Relaxed structures: WAsBr

In WAsBr, every As atom was replaced by P or Sb. Each began in the structure of WAsBr, and the atoms and the lattice relaxed within its symmetry.

WPBr (P-6m2), unstable to distortion according to a learned potential, relaxed in rev-vdW-DF2 (VASP):
{"group": "P-6m2", "cell": {"a": 3.191, "c": 12.515}, "sites": [["Br", "2h", "1/3", "2/3", 0.1533], ["P", "2g", 0, 0, 0.37], ["W", "1a", 0, 0, 0], ["W", "1d", "1/3", "2/3", 0.5]]}

WSbBr (P-6m2), unstable to distortion according to a learned potential, relaxed in rev-vdW-DF2 (VASP):
{"group": "P-6m2", "cell": {"a": 3.219, "c": 14.834}, "sites": [["Br", "2h", "1/3", "2/3", 0.1304], ["Sb", "2g", 0, 0, 0.3571], ["W", "1a", 0, 0, 0], ["W", "1d", "1/3", "2/3", 0.5]]}

WSbBr (P-6m2), held on the lattice of WAsBr, relaxed in rev-vdW-DF2 (VASP):
{"group": "P-6m2", "cell": {"a": 3.147, "c": 13.878}, "sites": [["Br", "2h", "1/3", "2/3", 0.1385], ["Sb", "2g", 0, 0, 0.3482], ["W", "1a", 0, 0, 0], ["W", "1d", "1/3", "2/3", 0.5]]}
